Relaxed structures: Zr3Ti2Ag

Films of Zr3Ti2Ag were cut with (110) or (101) faces. Each has the bulk's composition, and bare surfaces. Indices refer to the conventional cell of the ordered crystal (P4/mmm). On the tetragonal axes of the simpler crystal in which Ti and Ag aren't told apart, (110) is of the type {110} and (101) is of the type {301}. The in-plane lattice was held at the bulk's, and all atoms relaxed.

The (110) surface of Zr3Ti2Ag (P4/mmm), 8.7 Å film, relaxed in r2SCAN:
24
Lattice="12.6139 0 0 0 4.3826 0 0 0 19.4919" pbc="T T F"
Zr 0 2.191 6.45
Zr 4.172 2.191 6.459
Zr 8.442 2.191 6.459
Ag 6.307 0 6.615
Ti 2.103 0 6.704
Ti 10.511 0 6.704
Ti 2.113 2.191 8.534
Ti 10.501 2.191 8.534
Zr 0 0 8.625
Zr 4.146 0 8.642
Zr 8.467 0 8.642
Ag 6.307 2.191 8.623
Zr 4.146 2.191 10.85
Zr 8.467 2.191 10.85
Ag 6.307 0 10.869
Zr 0 2.191 10.867
Ti 2.113 0 10.958
Ti 10.501 0 10.958
Ti 2.103 2.191 12.788
Ti 10.511 2.191 12.788
Ag 6.307 2.191 12.877
Zr 0 0 13.042
Zr 4.172 0 13.033
Zr 8.442 0 13.033

The (110) surface of Zr3Ti2Ag (P4/mmm), 8.7 Å film, relaxed in PBEsol:
24
Lattice="12.4524 0 0 0 4.3279 0 0 0 19.4919" pbc="T T F"
Zr 0 2.164 6.479
Zr 4.129 2.164 6.499
Zr 8.323 2.164 6.499
Ti 2.08 0 6.72
Ag 6.226 0 6.66
Ti 10.373 0 6.72
Ti 2.057 2.164 8.546
Ti 10.395 2.164 8.546
Zr 0 0 8.647
Zr 4.084 0 8.657
Zr 8.368 0 8.657
Ag 6.226 2.164 8.659
Ag 6.226 0 10.833
Zr 0 2.164 10.845
Zr 4.084 2.164 10.835
Zr 8.368 2.164 10.835
Ti 2.057 0 10.946
Ti 10.395 0 10.946
Ti 2.08 2.164 12.772
Ag 6.226 2.164 12.832
Ti 10.373 2.164 12.772
Zr 0 0 13.013
Zr 4.129 0 12.993
Zr 8.323 0 12.993

The (101) surface of Zr3Ti2Ag (P4/mmm), 11.9 Å film, relaxed in r2SCAN:
24
Lattice="12.989 0 0 0 3.099 0 0 0 23.8846" pbc="T T F"
Zr 8.706 0 6.618
Ti 1.667 1.549 6.633
Ag 5.936 1.549 7.261
Zr 12.278 0 7.465
Zr 3.374 0 8.347
Ti 9.828 1.549 8.656
Zr 7.385 0 9.377
Ti 0.984 1.549 9.424
Ag 4.999 1.549 10.438
Zr 11.625 0 10.51
Zr 2.627 0 11.419
Ti 8.946 1.549 11.422
Zr 6.663 0 12.466
Ti 0.343 1.549 12.463
Zr 10.653 0 13.374
Ag 4.29 1.549 13.447
Zr 1.904 0 14.508
Ti 8.305 1.549 14.461
Ti 12.451 1.549 15.229
Zr 5.916 0 15.537
Zr 10 0 16.419
Ag 3.354 1.549 16.623
Zr 0.584 0 17.266
Ti 7.622 1.549 17.252

The (101) surface of Zr3Ti2Ag (P4/mmm), 11.9 Å film, relaxed in PBEsol:
24
Lattice="12.823 0 0 0 3.0603 0 0 0 23.8846" pbc="T T F"
Zr 8.548 0 6.686
Ti 1.641 1.53 6.702
Ag 5.843 1.53 7.335
Zr 12.101 0 7.49
Zr 3.336 0 8.391
Ti 9.719 1.53 8.684
Zr 7.296 0 9.417
Ti 0.947 1.53 9.454
Zr 11.466 0 10.529
Ag 4.927 1.53 10.466
Zr 2.573 0 11.427
Ti 8.87 1.53 11.43
Zr 6.598 0 12.458
Ti 0.301 1.53 12.455
Zr 10.528 0 13.356
Ag 4.244 1.53 13.418
Ti 8.224 1.53 14.431
Zr 1.875 0 14.467
Ti 12.274 1.53 15.201
Zr 5.835 0 15.494
Zr 9.893 0 16.394
Ag 3.328 1.53 16.549
Zr 0.622 0 17.199
Ti 7.53 1.53 17.182
